Relaxed structures: MgRuIrSn

The amount of Sb in MgRuIrSn was varied, by putting it in place of one Sn atom in cells of 32 and 16 atoms. In each cell the atoms and the lattice relaxed.

MgRuIrSn (F-43m), relaxed in TPSS (VASP):
{"group": "F-43m", "cell": {"a": 6.301}, "sites": [["Ir", "4d", 0.25, 0.25, 0.75], ["Mg", "4a", 0, 0, 0], ["Ru", "4c", 0.25, 0.25, 0.25], ["Sn", "4b", 0, 0, 0.5]]}

Sb substituting for Sn in MgRuIrSn (F-43m), 12.5% Sb, relaxed in r2SCAN (VASP):
{"group": "F-43m", "cell": {"a": 12.576}, "sites": [["Ir", "16e", 0.1247, 0.1247, 0.3753], ["Ir", "16e", 0.1259, 0.1259, 0.8741], ["Mg", "4a", 0, 0, 0], ["Mg", "4b", 0, 0, 0.5], ["Mg", "24g", 0.0015, 0.25, 0.25], ["Ru", "16e", 0.1247, 0.1247, 0.1247], ["Ru", "16e", 0.1265, 0.1265, 0.6265], ["Sb", "4d", 0.25, 0.25, 0.75], ["Sn", "4c", 0.25, 0.25, 0.25], ["Sn", "24f", 0, 0, 0.2501]]}

Sb substituting for Sn in MgRuIrSn (F-43m), 12.5% Sb, relaxed in PBEsol (VASP):
{"group": "F-43m", "cell": {"a": 12.534}, "sites": [["Ir", "16e", 0.1247, 0.1247, 0.3753], ["Ir", "16e", 0.1258, 0.1258, 0.8742], ["Mg", "4a", 0, 0, 0], ["Mg", "4b", 0, 0, 0.5], ["Mg", "24g", 0.0015, 0.25, 0.25], ["Ru", "16e", 0.1247, 0.1247, 0.1247], ["Ru", "16e", 0.1265, 0.1265, 0.6265], ["Sb", "4d", 0.25, 0.25, 0.75], ["Sn", "4c", 0.25, 0.25, 0.25], ["Sn", "24f", 0, 0, 0.2501]]}

Sb substituting for Sn in MgRuIrSn (F-43m), 25% Sb, relaxed in r2SCAN (VASP):
{"group": "P-43m", "cell": {"a": 6.285}, "sites": [["Ir", "4e", 0.2513, 0.2513, 0.2513], ["Mg", "1a", 0, 0, 0], ["Mg", "3c", 0, 0.5, 0.5], ["Ru", "4e", 0.2524, 0.2524, 0.7476], ["Sb", "1b", 0.5, 0.5, 0.5], ["Sn", "3d", 0, 0, 0.5]]}

Sb substituting for Sn in MgRuIrSn (F-43m), 25% Sb, relaxed in PBEsol (VASP):
{"group": "P-43m", "cell": {"a": 6.265}, "sites": [["Ir", "4e", 0.251, 0.251, 0.251], ["Mg", "1a", 0, 0, 0], ["Mg", "3c", 0, 0.5, 0.5], ["Ru", "4e", 0.2524, 0.2524, 0.7476], ["Sb", "1b", 0.5, 0.5, 0.5], ["Sn", "3d", 0, 0, 0.5]]}

Sb substituting for Sn in MgRuIrSn (F-43m), 25% Sb, relaxed in TPSS (VASP):
{"group": "P-43m", "cell": {"a": 6.296}, "sites": [["Ir", "4e", 0.251, 0.251, 0.251], ["Mg", "1a", 0, 0, 0], ["Mg", "3c", 0, 0.5, 0.5], ["Ru", "4e", 0.2522, 0.2522, 0.7478], ["Sb", "1b", 0.5, 0.5, 0.5], ["Sn", "3d", 0, 0, 0.5]]}
